Relaxed structures: TiNbAl6

One point defect at a time was put into TiNbAl6: Al vacancy (next to 8 Al, 2 Nb and 2 Ti); Al vacancy (next to 8 Al, 3 Nb and 1 Ti); Ti-on-Al antisite (next to 8 Al, 3 Nb and 1 Ti). The perfect cell has 24 atoms. Its lattice was held, and the atoms relaxed.

A neutral Al vacancy (next to 8 Al, 2 Nb and 2 Ti) in TiNbAl6 (C2/m), 24-atom cell, relaxed in PBEsol (VASP):
23
Lattice="1.9137 -5.7225 4.288 -1.9137 -5.7225 -4.288 7.6375 0 0.0001" pbc="T T T"
Ti 1.887 -5.722 -4.275
Al 1.897 -7.611 -2.108
Al 5.732 -7.625 -2.141
Al 0.017 -5.722 -2.09
Al 3.808 -5.722 -2.109
Al 1.897 -3.834 -2.108
Al 5.732 -3.82 -2.141
Al 5.715 -9.563 0.007
Al 1.923 -9.509 -0.009
Nb 7.596 -7.654 -0.002
Ti 3.841 -7.636 -0.001
Al 5.715 -5.722 0.011
Ti 3.841 -3.809 -0.001
Nb 7.596 -3.791 -0.002
Al 1.923 -1.935 -0.009
Al 5.715 -1.882 0.007
Al 1.912 -7.618 2.106
Al 3.808 -5.722 2.112
Al 7.674 -5.722 2.081
Al 1.912 -3.827 2.106
Al 5.735 -7.627 2.153
Al 5.735 -3.818 2.153
Nb 1.927 -5.722 4.272

A neutral Al vacancy (next to 8 Al, 3 Nb and 1 Ti) in TiNbAl6 (C2/m), 24-atom cell, relaxed in PBEsol (VASP):
23
Lattice="1.9137 -5.7225 4.288 -1.9137 -5.7225 -4.288 7.6375 0 0.0001" pbc="T T T"
Al 1.818 -7.559 -2.14
Al 5.835 -7.517 -2.147
Al 3.813 -5.722 -2.149
Al 1.818 -3.886 -2.14
Al 5.835 -3.927 -2.147
Al 1.873 -5.722 -0.065
Al 1.923 -9.585 0.016
Al 5.697 -9.527 0.018
Nb 7.646 -7.676 0.042
Ti 3.81 -7.62 0.006
Al 5.765 -5.722 -0.012
Ti 3.81 -3.825 0.006
Nb 7.646 -3.769 0.042
Al 1.923 -1.86 0.016
Al 5.697 -1.918 0.018
Al 1.903 -7.64 2.146
Al 3.831 -5.722 2.114
Al 7.634 -5.722 2.136
Al 1.903 -3.805 2.146
Al 5.746 -7.692 2.155
Al 5.746 -3.753 2.155
Nb 9.501 -5.722 4.239
Ti 5.758 -5.722 4.267

A neutral Ti-on-Al antisite (next to 8 Al, 3 Nb and 1 Ti) in TiNbAl6 (C2/m), 24-atom cell, relaxed in PBEsol (VASP):
24
Lattice="1.9137 -5.7225 4.288 -1.9137 -5.7225 -4.288 7.6375 0 0.0001" pbc="T T T"
Ti 1.9 -5.722 -4.271
Nb 5.732 -5.722 -4.266
Al 1.917 -7.638 -2.159
Al 1.917 -3.807 -2.159
Al 5.708 -7.658 -2.15
Ti -0.015 -5.722 -2.147
Al 3.82 -5.722 -2.125
Al 5.708 -3.787 -2.15
Al 1.935 -9.544 0.017
Al 5.704 -9.53 0.012
Nb -0.004 -7.61 -0.017
Ti 3.826 -7.63 -0.001
Al 1.931 -5.722 -0.038
Al 5.708 -5.722 -0.011
Nb -0.004 -3.835 -0.017
Ti 3.826 -3.815 -0.001
Al 1.935 -1.901 0.017
Al 5.704 -1.915 0.012
Al 1.936 -7.628 2.126
Al 3.816 -5.722 2.136
Al 1.936 -3.816 2.126
Al 5.713 -7.621 2.157
Al 7.643 -5.722 2.175
Al 5.713 -3.824 2.157
